Crystal record: Sc2Al3Ge2 (C2/m)

The starting structure is a calculated one from the Alexandria database (agm002196007).

How was it computed?
Our DFT code relaxed the cell in r2SCAN, with our DFT code's soft PAW datasets, plane waves to 500 eV, Gaussian smearing of 0.1 eV. A copy was also relaxed with PBEsol (our DFT code) and the machine-learned potential MACE-MPA-0.

Computing times, on virtual CPUs of a shared AMD EPYC server
Method | k-points | One run
r2SCAN (our DFT code) | 11×11×6 | 90 s on 1 CPU
r2SCAN (GPAW) | 11×11×6 | not given
PBEsol (our DFT code) | 11×11×6 | 63 s on 1 CPU
r2SCAN+SOC (our DFT code) | 11×11×6 | 2.1 min on 2 CPUs
HSE06 (our DFT code) | 10×10×6 | 2.2 min on 8 CPUs
HISS (our DFT code) | 10×10×6 | 1.9 min on 8 CPUs
MACE-MPA-0 | n/a | under 1 s on 1 CPU
One run is the wall time to compute the 7-atom cell from scratch, at fixed geometry with those k-points, plus any analysis of its bands, orbitals and charges, which differs between methods.

The density of states is a broadened average over interpolated bands, and can be 20% or more from the value at the Fermi level itself.

Where are the atoms?
The crystal is monoclinic (C2/m). Its primitive cell in fractional coordinates:
a, b, c = 5.255, 5.255, 6.49 Å; α, β, γ = 97.62°, 97.62°, 44.02°
Al 0 0 0
Al 0.3029 0.3029 0.127
Al 0.6971 0.6971 0.873
Sc 0.3876 0.3876 0.6871
Sc 0.6124 0.6124 0.3129
Ge 0.1042 0.1042 0.634
Ge 0.8958 0.8958 0.366

What does the calculation predict?
Property | Method and value
Formation energy (eV/atom) | r2SCAN gives −0.532, PBEsol gives −0.541, MACE-MPA-0 gives −0.469
Volume per atom (Å³) | r2SCAN gives 17.61, PBEsol gives 17.35, MACE-MPA-0 gives 17.91
Bulk modulus (GPa) | MACE-MPA-0 gives 88
Density of states at E_F (states/eV per atom) | r2SCAN gives 0.31, PBEsol gives 0.32
Highest phonon at Γ (cm⁻¹) | PBEsol gives 343, MACE-MPA-0 gives 307

It has no band gap in r2SCAN. It has none in HSE06 or HISS either.

What is known of its stability?
At 0 K, PBEsol finds no imaginary vibration at the zone centre.